Relaxed structures: NbCo4Ni

One point defect at a time was put into NbCo4Ni: Nb-on-Co antisite; Ni vacancy; Nb-on-Ni antisite. The perfect cell has 24 atoms. Its lattice was held, and the atoms relaxed.

NbCo4Ni (F-43m), spin-polarized, relaxed in r2SCAN+rVV10:
{"group": "F-43m", "cell": {"a": 6.581}, "sites": [["Co", "16e", 0.1249, 0.1249, 0.6249], ["Nb", "4a", 0, 0, 0], ["Ni", "4c", 0.25, 0.25, 0.25]]}

A neutral Nb-on-Co antisite in NbCo4Ni (F-43m), 24-atom cell, spin-polarized, relaxed in r2SCAN:
{"group": "R3m", "cell": {"a": 9.338, "c": 11.436}, "sites": [["Co", "9b", 0.0138, 0.5069, 0.6267], ["Co", "9b", 0.0839, 0.1679, 0.793], ["Co", "9b", 0.1696, 0.0848, 0.4489], ["Co", "18c", 0.0849, 0.4167, 0.7962], ["Nb", "3a", 0, 0, 0.0025], ["Nb", "3a", 0, 0, 0.6178], ["Nb", "9b", 0.0127, 0.5064, 0.0014], ["Ni", "3a", 0, 0, 0.2506], ["Ni", "9b", 0.1681, 0.3362, 0.5807]]}

A neutral Nb-on-Co antisite in NbCo4Ni (F-43m), 24-atom cell, spin-polarized, relaxed in PBEsol:
{"group": "R3m", "cell": {"a": 9.2, "c": 11.267}, "sites": [["Co", "9b", 0.0119, 0.5059, 0.6253], ["Co", "9b", 0.085, 0.1699, 0.7911], ["Co", "9b", 0.1687, 0.0844, 0.4515], ["Co", "18c", 0.0848, 0.4168, 0.7957], ["Nb", "3a", 0, 0, 0.0012], ["Nb", "3a", 0, 0, 0.6189], ["Nb", "9b", 0.0168, 0.5084, 0.0026], ["Ni", "3a", 0, 0, 0.2495], ["Ni", "9b", 0.1698, 0.3396, 0.5817]]}

A neutral Nb-on-Co antisite in NbCo4Ni (F-43m), 24-atom cell, spin-polarized, relaxed in r2SCAN+rVV10:
{"group": "R3m", "cell": {"a": 9.308, "c": 11.399}, "sites": [["Co", "9b", 0.0137, 0.5068, 0.6267], ["Co", "9b", 0.084, 0.168, 0.793], ["Co", "9b", 0.1695, 0.0848, 0.4489], ["Co", "18c", 0.0849, 0.4167, 0.7962], ["Nb", "3a", 0, 0, 0.0024], ["Nb", "3a", 0, 0, 0.6178], ["Nb", "9b", 0.0128, 0.5064, 0.0014], ["Ni", "3a", 0, 0, 0.2505], ["Ni", "9b", 0.1682, 0.3364, 0.5808]]}

A neutral Ni vacancy in NbCo4Ni (F-43m), 24-atom cell, spin-polarized, relaxed in r2SCAN:
{"group": "P-43m", "cell": {"a": 6.603}, "sites": [["Co", "4e", 0.3755, 0.3755, 0.3755], ["Co", "12i", 0.1265, 0.1265, 0.3769], ["Nb", "4e", 0.253, 0.253, 0.747], ["Ni", "3c", 0, 0.5, 0.5]]}

A neutral Ni vacancy in NbCo4Ni (F-43m), 24-atom cell, spin-polarized, relaxed in PBEsol:
{"group": "P-43m", "cell": {"a": 6.505}, "sites": [["Co", "4e", 0.3746, 0.3746, 0.3746], ["Co", "12i", 0.1269, 0.1269, 0.3767], ["Nb", "4e", 0.2501, 0.2501, 0.7499], ["Ni", "3c", 0, 0.5, 0.5]]}

A neutral Ni vacancy in NbCo4Ni (F-43m), 24-atom cell, spin-polarized, relaxed in r2SCAN+rVV10:
{"group": "P-43m", "cell": {"a": 6.581}, "sites": [["Co", "4e", 0.3754, 0.3754, 0.3754], ["Co", "12i", 0.1264, 0.1264, 0.3766], ["Nb", "4e", 0.2527, 0.2527, 0.7473], ["Ni", "3c", 0, 0.5, 0.5]]}

A neutral Nb-on-Ni antisite in NbCo4Ni (F-43m), 24-atom cell, spin-polarized, relaxed in r2SCAN:
{"group": "P-43m", "cell": {"a": 6.603}, "sites": [["Co", "4e", 0.3752, 0.3752, 0.3752], ["Co", "12i", 0.1277, 0.1277, 0.3785], ["Nb", "1a", 0, 0, 0], ["Nb", "4e", 0.2576, 0.2576, 0.7424], ["Ni", "3c", 0, 0.5, 0.5]]}

A neutral Nb-on-Ni antisite in NbCo4Ni (F-43m), 24-atom cell, spin-polarized, relaxed in PBEsol:
{"group": "P-43m", "cell": {"a": 6.505}, "sites": [["Co", "4e", 0.3729, 0.3729, 0.3729], ["Co", "12i", 0.1259, 0.1259, 0.3754], ["Nb", "1a", 0, 0, 0], ["Nb", "4e", 0.2617, 0.2617, 0.7383], ["Ni", "3c", 0, 0.5, 0.5]]}

A neutral Nb-on-Ni antisite in NbCo4Ni (F-43m), 24-atom cell, spin-polarized, relaxed in r2SCAN+rVV10:
{"group": "P-43m", "cell": {"a": 6.581}, "sites": [["Co", "4e", 0.3752, 0.3752, 0.3752], ["Co", "12i", 0.1277, 0.1277, 0.3784], ["Nb", "1a", 0, 0, 0], ["Nb", "4e", 0.2578, 0.2578, 0.7422], ["Ni", "3c", 0, 0.5, 0.5]]}
